Computed properties of VRuSi (F-43m)

VRuSi was built from VNiSi (F-43m; itself made from NiSi2 by substitution) by replacing Ni by Ru.

How was it computed?
GPAW relaxed the cell in PBE, with GPAW's PBE PAW data sets, plane waves to 650 eV, Gaussian smearing of 0.1 eV. A copy was also relaxed with the machine-learned potential MACE-MPA-0.

Computing times, on virtual CPUs of a shared server
Method | k-points | One run
PBE (GPAW) | 12×12×12 | 38 s on 2 CPUs
r2SCAN (VASP) | 12×12×12 | not given
MACE-MPA-0 | n/a | under 1 s on 1 CPU
One run is the wall time to compute the 3-atom cell from scratch, at fixed geometry with those k-points, plus any analysis of its bands, orbitals and charges, which differs between methods.

A machine-learned potential finds that this structure, once disturbed, distorts and gains at least 118 meV per atom. The density of states is a broadened average over interpolated bands, and can be 20% or more from the value at the Fermi level itself. The Fermi velocity is from interpolated bands, which at times puts it 10 to 20% too low.

Where are the atoms?
The crystal is cubic (F-43m). Its primitive cell in extended XYZ format, in Å:
3
Lattice="0 2.8606 2.8606 2.8606 0 2.8606 2.8606 2.8606 0" pbc="T T T"
Si 1.43 1.43 1.43
V 4.291 4.291 4.291
Ru 0 0 0

What is known of its stability?
At 0 K, PBE finds no imaginary vibration at the zone centre.

What does the calculation predict?
Property | Method and value
Formation energy (eV/atom) | PBE gives −0.239, MACE-MPA-0 gives −0.359
Volume per atom (Å³) | PBE gives 15.61, MACE-MPA-0 gives 15.91
Bulk modulus (GPa) | PBE gives 182, MACE-MPA-0 gives 184
Density of states at E_F (states/eV per atom) | PBE gives 1.55
Shear modulus (GPa) | PBE gives 35, MACE-MPA-0 gives 57
Debye temperature from elasticity (K) | PBE gives 317, MACE-MPA-0 gives 401
Highest phonon at Γ (cm⁻¹) | PBE gives 276, MACE-MPA-0 gives 292
Mean Fermi velocity (10⁵ m/s) | PBE gives 2.2

It has no band gap in PBE, and the states at the Fermi level are mainly V d and Ru d.